Crystal record: LuPtSi (I41md)

LuPtSi was built from GdPtSi (I41md) by replacing Gd by Lu.

The geometry is from PBEsol (VASP, 500 eV cutoff) under symmetry constraints. Values from the machine-learned potential MACE-MPA-0 and r2SCAN (VASP) follow a separate relaxation.

Computing times, on virtual CPUs of a shared Intel Xeon server
Method | k-points | One run
PBEsol (VASP) | 9×9×9 | 87 s on 2 CPUs
r2SCAN (VASP) | 9×9×9 | 62 s on 8 CPUs
MACE-MPA-0 | n/a | under 1 s on 1 CPU
One run is the wall time to compute the 6-atom cell from scratch, at fixed geometry with those k-points, plus any analysis of its bands, orbitals and charges, which differs between methods.

The density of states is a broadened average over interpolated bands, and can be 20% or more from the value at the Fermi level itself.

Property | PBEsol | MACE-MPA-0 | r2SCAN
Formation energy (eV/atom) | −1.122 | −1.136 | −1.215
Volume per atom (Å³) | 18.89 | 19.37 | 19.24
Bulk modulus (GPa) | n/a | 117 | n/a
Density of states at E_F (states/eV per atom) | 0.54 | n/a | 0.48

It has no band gap in PBEsol, and the states at the Fermi level are mainly Lu d, Pt d and Pt p. OFR2 in the program VASP has no result, as it failed a test of convergence.

At 0 K, MACE-MPA-0 finds a vibration that is very soft or unstable.

Tetragonal, I41md (No. 109), with a = 3.984 Å, c = 14.282 Å
Si 4a (0, 0, 0.4203)
Lu 4a (0, 0, 0.0002)
Pt 4a (0, 0, 0.5848)